Relaxed structures: MgZn2O3

In MgZn2O3, every Zn atom was replaced by Cu, Cd or Sn. Each began in the structure of MgZn2O3, and the atoms and the lattice relaxed within its symmetry.

MgZn2O3 (P3m1), relaxed in LDA (VASP):
{"group": "P3m1", "cell": {"a": 3.217, "c": 15.343}, "sites": [["Mg", "1b", "1/3", "2/3", 0.0019], ["Mg", "1c", "2/3", "1/3", 0.1684], ["O", "1b", "1/3", "2/3", 0.2048], ["O", "1b", "1/3", "2/3", 0.5388], ["O", "1b", "1/3", "2/3", 0.8739], ["O", "1c", "2/3", "1/3", 0.0408], ["O", "1c", "2/3", "1/3", 0.3717], ["O", "1c", "2/3", "1/3", 0.706], ["Zn", "1b", "1/3", "2/3", 0.3324], ["Zn", "1b", "1/3", "2/3", 0.6669], ["Zn", "1c", "2/3", "1/3", 0.4998], ["Zn", "1c", "2/3", "1/3", 0.8339]]}

MgZn2O3 (P3m1), relaxed in OFR2 (VASP):
{"group": "P3m1", "cell": {"a": 3.247, "c": 15.5}, "sites": [["Mg", "1b", "1/3", "2/3", 0.0024], ["Mg", "1c", "2/3", "1/3", 0.1679], ["O", "1b", "1/3", "2/3", 0.2038], ["O", "1b", "1/3", "2/3", 0.539], ["O", "1b", "1/3", "2/3", 0.8749], ["O", "1c", "2/3", "1/3", 0.0408], ["O", "1c", "2/3", "1/3", 0.3714], ["O", "1c", "2/3", "1/3", 0.7064], ["Zn", "1b", "1/3", "2/3", 0.3316], ["Zn", "1b", "1/3", "2/3", 0.6671], ["Zn", "1c", "2/3", "1/3", 0.4997], ["Zn", "1c", "2/3", "1/3", 0.8344]]}

MgCd2O3 (P3m1), relaxed in r2SCAN (our DFT code):
{"group": "P3m1", "cell": {"a": 3.482, "c": 16.934}, "sites": [["Cd", "1b", "1/3", "2/3", 0.3159], ["Cd", "1b", "1/3", "2/3", 0.6708], ["Cd", "1c", "2/3", "1/3", 0.4935], ["Cd", "1c", "2/3", "1/3", 0.8481], ["Mg", "1b", "1/3", "2/3", 0.0109], ["Mg", "1c", "2/3", "1/3", 0.1561], ["O", "1b", "1/3", "2/3", 0.1848], ["O", "1b", "1/3", "2/3", 0.5409], ["O", "1b", "1/3", "2/3", 0.8956], ["O", "1c", "2/3", "1/3", 0.0412], ["O", "1c", "2/3", "1/3", 0.3635], ["O", "1c", "2/3", "1/3", 0.7182]]}

MgCd2O3 (P3m1), relaxed in PBEsol (our DFT code):
{"group": "P3m1", "cell": {"a": 3.478, "c": 16.86}, "sites": [["Cd", "1b", "1/3", "2/3", 0.3163], ["Cd", "1b", "1/3", "2/3", 0.6706], ["Cd", "1c", "2/3", "1/3", 0.4936], ["Cd", "1c", "2/3", "1/3", 0.8477], ["Mg", "1b", "1/3", "2/3", 0.0111], ["Mg", "1c", "2/3", "1/3", 0.1571], ["O", "1b", "1/3", "2/3", 0.1851], ["O", "1b", "1/3", "2/3", 0.5407], ["O", "1b", "1/3", "2/3", 0.8946], ["O", "1c", "2/3", "1/3", 0.0412], ["O", "1c", "2/3", "1/3", 0.3635], ["O", "1c", "2/3", "1/3", 0.7178]]}

MgCd2O3 (P3m1), relaxed in OFR2 (VASP):
{"group": "P3m1", "cell": {"a": 3.473, "c": 16.981}, "sites": [["Cd", "1b", "1/3", "2/3", 0.3146], ["Cd", "1b", "1/3", "2/3", 0.6705], ["Cd", "1c", "2/3", "1/3", 0.4927], ["Cd", "1c", "2/3", "1/3", 0.8483], ["Mg", "1b", "1/3", "2/3", 0.0116], ["Mg", "1c", "2/3", "1/3", 0.156], ["O", "1b", "1/3", "2/3", 0.1839], ["O", "1b", "1/3", "2/3", 0.5412], ["O", "1b", "1/3", "2/3", 0.8967], ["O", "1c", "2/3", "1/3", 0.0415], ["O", "1c", "2/3", "1/3", 0.3633], ["O", "1c", "2/3", "1/3", 0.7191]]}

MgSn2O3 (P3m1), unstable to distortion according to a learned potential, relaxed in r2SCAN (our DFT code) (doubtful):
{"group": "P3m1", "cell": {"a": 3.359, "c": 22.815}, "sites": [["Mg", "1b", "1/3", "2/3", 0.0314], ["Mg", "1c", "2/3", "1/3", 0.1238], ["O", "1b", "1/3", "2/3", 0.1286], ["O", "1b", "1/3", "2/3", 0.5367], ["O", "1b", "1/3", "2/3", 0.9377], ["O", "1c", "2/3", "1/3", 0.0323], ["O", "1c", "2/3", "1/3", 0.3361], ["O", "1c", "2/3", "1/3", 0.7375], ["Sn", "1b", "1/3", "2/3", 0.2925], ["Sn", "1b", "1/3", "2/3", 0.6939], ["Sn", "1c", "2/3", "1/3", 0.4931], ["Sn", "1c", "2/3", "1/3", 0.8959]]}

MgSn2O3 (P3m1), unstable to distortion according to a learned potential, relaxed in PBEsol (our DFT code):
{"group": "P3m1", "cell": {"a": 3.357, "c": 21.203}, "sites": [["Mg", "1b", "1/3", "2/3", 0.0309], ["Mg", "1c", "2/3", "1/3", 0.1325], ["O", "1b", "1/3", "2/3", 0.14], ["O", "1b", "1/3", "2/3", 0.5389], ["O", "1b", "1/3", "2/3", 0.9299], ["O", "1c", "2/3", "1/3", 0.035], ["O", "1c", "2/3", "1/3", 0.3441], ["O", "1c", "2/3", "1/3", 0.7346], ["Sn", "1b", "1/3", "2/3", 0.295], ["Sn", "1b", "1/3", "2/3", 0.6857], ["Sn", "1c", "2/3", "1/3", 0.49], ["Sn", "1c", "2/3", "1/3", 0.8827]]}

MgSn2O3 (P3m1), unstable to distortion according to a learned potential, relaxed in LDA (VASP) (doubtful: it relaxed to a cell whose proportions differ from the given one's by over 8%):
{"group": "P3m1", "cell": {"a": 3.322, "c": 20.34}, "sites": [["Mg", "1b", "1/3", "2/3", 0.0298], ["Mg", "1c", "2/3", "1/3", 0.1357], ["O", "1b", "1/3", "2/3", 0.1454], ["O", "1b", "1/3", "2/3", 0.5402], ["O", "1b", "1/3", "2/3", 0.9269], ["O", "1c", "2/3", "1/3", 0.0364], ["O", "1c", "2/3", "1/3", 0.3484], ["O", "1c", "2/3", "1/3", 0.7341], ["Sn", "1b", "1/3", "2/3", 0.2958], ["Sn", "1b", "1/3", "2/3", 0.6819], ["Sn", "1c", "2/3", "1/3", 0.488], ["Sn", "1c", "2/3", "1/3", 0.8766]]}

MgSn2O3 (P3m1), unstable to distortion according to a learned potential, relaxed in OFR2 (VASP):
{"group": "P3m1", "cell": {"a": 3.347, "c": 21.611}, "sites": [["Mg", "1b", "1/3", "2/3", 0.0311], ["Mg", "1c", "2/3", "1/3", 0.1291], ["O", "1b", "1/3", "2/3", 0.1354], ["O", "1b", "1/3", "2/3", 0.5389], ["O", "1b", "1/3", "2/3", 0.9327], ["O", "1c", "2/3", "1/3", 0.0335], ["O", "1c", "2/3", "1/3", 0.3421], ["O", "1c", "2/3", "1/3", 0.7363], ["Sn", "1b", "1/3", "2/3", 0.2941], ["Sn", "1b", "1/3", "2/3", 0.6884], ["Sn", "1c", "2/3", "1/3", 0.4911], ["Sn", "1c", "2/3", "1/3", 0.8867]]}

MgSn2O3 (P3m1), held on the lattice of MgZn2O3, relaxed in r2SCAN (our DFT code):
{"group": "P3m1", "cell": {"a": 3.25, "c": 15.49}, "sites": [["Mg", "1b", "1/3", "2/3", 0.0329], ["Mg", "1c", "2/3", "1/3", 0.1603], ["O", "1b", "1/3", "2/3", 0.1539], ["O", "1b", "1/3", "2/3", 0.4652], ["O", "1b", "1/3", "2/3", 0.9103], ["O", "1c", "2/3", "1/3", 0.0257], ["O", "1c", "2/3", "1/3", 0.3758], ["O", "1c", "2/3", "1/3", 0.7426], ["Sn", "1b", "1/3", "2/3", 0.3173], ["Sn", "1b", "1/3", "2/3", 0.6663], ["Sn", "1c", "2/3", "1/3", 0.5189], ["Sn", "1c", "2/3", "1/3", 0.8701]]}

MgSn2O3 (P3m1), held on the lattice of MgZn2O3, relaxed in PBEsol (our DFT code):
{"group": "P3m1", "cell": {"a": 3.25, "c": 15.499}, "sites": [["Mg", "1b", "1/3", "2/3", 0.034], ["Mg", "1c", "2/3", "1/3", 0.161], ["O", "1b", "1/3", "2/3", 0.1561], ["O", "1b", "1/3", "2/3", 0.4641], ["O", "1b", "1/3", "2/3", 0.9116], ["O", "1c", "2/3", "1/3", 0.028], ["O", "1c", "2/3", "1/3", 0.3752], ["O", "1c", "2/3", "1/3", 0.7404], ["Sn", "1b", "1/3", "2/3", 0.316], ["Sn", "1b", "1/3", "2/3", 0.6654], ["Sn", "1c", "2/3", "1/3", 0.5188], ["Sn", "1c", "2/3", "1/3", 0.8688]]}

MgSn2O3 (P3m1), held on the lattice of MgZn2O3, relaxed in OFR2 (VASP):
{"group": "P3m1", "cell": {"a": 3.247, "c": 15.5}, "sites": [["Mg", "1b", "1/3", "2/3", 0.0342], ["Mg", "1c", "2/3", "1/3", 0.1608], ["O", "1b", "1/3", "2/3", 0.156], ["O", "1b", "1/3", "2/3", 0.464], ["O", "1b", "1/3", "2/3", 0.9123], ["O", "1c", "2/3", "1/3", 0.0282], ["O", "1c", "2/3", "1/3", 0.3754], ["O", "1c", "2/3", "1/3", 0.7401], ["Sn", "1b", "1/3", "2/3", 0.3156], ["Sn", "1b", "1/3", "2/3", 0.6652], ["Sn", "1c", "2/3", "1/3", 0.5188], ["Sn", "1c", "2/3", "1/3", 0.8688]]}
